Relaxed structures: CoNiSi4

Biaxial strain was applied to CoNiSi4 in the (001) plane. Positive strain is tensile. The atoms and the rest of the lattice relaxed, so that the only stress is the imposed one.

CoNiSi4 (P4/mmm), relaxed in LDA (CP2K):
{"group": "P4/mmm", "cell": {"a": 3.742, "c": 5.28}, "sites": [["Co", "1d", 0.5, 0.5, 0.5], ["Ni", "1a", 0, 0, 0], ["Si", "4i", 0, 0.5, 0.2537]]}

CoNiSi4 (P4/mmm), -4.5% biaxial strain in the (001) plane, relaxed in PBEsol (our DFT code):
{"group": "P4/mmm", "cell": {"a": 3.604, "c": 5.646}, "sites": [["Co", "1d", 0.5, 0.5, 0.5], ["Ni", "1a", 0, 0, 0], ["Si", "4i", 0, 0.5, 0.2553]]}

CoNiSi4 (P4/mmm), -4.5% biaxial strain in the (001) plane, relaxed in PBE (VASP):
{"group": "P4/mmm", "cell": {"a": 3.641, "c": 5.697}, "sites": [["Co", "1d", 0.5, 0.5, 0.5], ["Ni", "1a", 0, 0, 0], ["Si", "4i", 0, 0.5, 0.2555]]}

CoNiSi4 (P4/mmm), -4.5% biaxial strain in the (001) plane, relaxed in r2SCAN (our DFT code):
{"group": "P4/mmm", "cell": {"a": 3.603, "c": 5.649}, "sites": [["Co", "1d", 0.5, 0.5, 0.5], ["Ni", "1a", 0, 0, 0], ["Si", "4i", 0, 0.5, 0.2554]]}

CoNiSi4 (P4/mmm), -4.5% biaxial strain in the (001) plane, relaxed in LDA (CP2K):
{"group": "P4/mmm", "cell": {"a": 3.574, "c": 5.594}, "sites": [["Co", "1d", 0.5, 0.5, 0.5], ["Ni", "1a", 0, 0, 0], ["Si", "4i", 0, 0.5, 0.2548]]}

CoNiSi4 (P4/mmm), -4.5% biaxial strain in the (001) plane, other dimensions held, relaxed in PBEsol (our DFT code):
{"group": "P4/mmm", "cell": {"a": 3.604, "c": 5.324}, "sites": [["Co", "1d", 0.5, 0.5, 0.5], ["Ni", "1a", 0, 0, 0], ["Si", "4i", 0, 0.5, 0.2541]]}
